Relaxed structures: MnFe2Ni9

Biaxial strain was applied to MnFe2Ni9 in the (001) plane. Positive strain is tensile. The atoms and the rest of the lattice relaxed, so that the only stress is the imposed one.

MnFe2Ni9 (P4/mmm), +0.75% biaxial strain in the (001) plane, spin-polarized, relaxed in PBEsol (VASP):
{"group": "P4/mmm", "cell": {"a": 3.522, "c": 10.402}, "sites": [["Fe", "2g", 0, 0, 0.3335], ["Mn", "1a", 0, 0, 0], ["Ni", "1c", 0.5, 0.5, 0], ["Ni", "2e", 0, 0.5, 0.5], ["Ni", "2h", 0.5, 0.5, 0.3347], ["Ni", "4i", 0, 0.5, 0.17]]}

MnFe2Ni9 (P4/mmm), +1.5% biaxial strain in the (001) plane, spin-polarized, relaxed in PBEsol (VASP):
{"group": "P4/mmm", "cell": {"a": 3.549, "c": 10.312}, "sites": [["Fe", "2g", 0, 0, 0.3335], ["Mn", "1a", 0, 0, 0], ["Ni", "1c", 0.5, 0.5, 0], ["Ni", "2e", 0, 0.5, 0.5], ["Ni", "2h", 0.5, 0.5, 0.3347], ["Ni", "4i", 0, 0.5, 0.1701]]}

MnFe2Ni9 (P4/mmm), +2.25% biaxial strain in the (001) plane, spin-polarized, relaxed in PBEsol (VASP):
{"group": "P4/mmm", "cell": {"a": 3.575, "c": 10.22}, "sites": [["Fe", "2g", 0, 0, 0.3335], ["Mn", "1a", 0, 0, 0], ["Ni", "1c", 0.5, 0.5, 0], ["Ni", "2e", 0, 0.5, 0.5], ["Ni", "2h", 0.5, 0.5, 0.3348], ["Ni", "4i", 0, 0.5, 0.1702]]}

MnFe2Ni9 (P4/mmm), +2.25% biaxial strain in the (001) plane, other dimensions held, spin-polarized, relaxed in PBEsol (VASP):
{"group": "P4/mmm", "cell": {"a": 3.575, "c": 10.491}, "sites": [["Fe", "2g", 0, 0, 0.3334], ["Mn", "1a", 0, 0, 0], ["Ni", "1c", 0.5, 0.5, 0], ["Ni", "2e", 0, 0.5, 0.5], ["Ni", "2h", 0.5, 0.5, 0.3349], ["Ni", "4i", 0, 0.5, 0.1704]]}
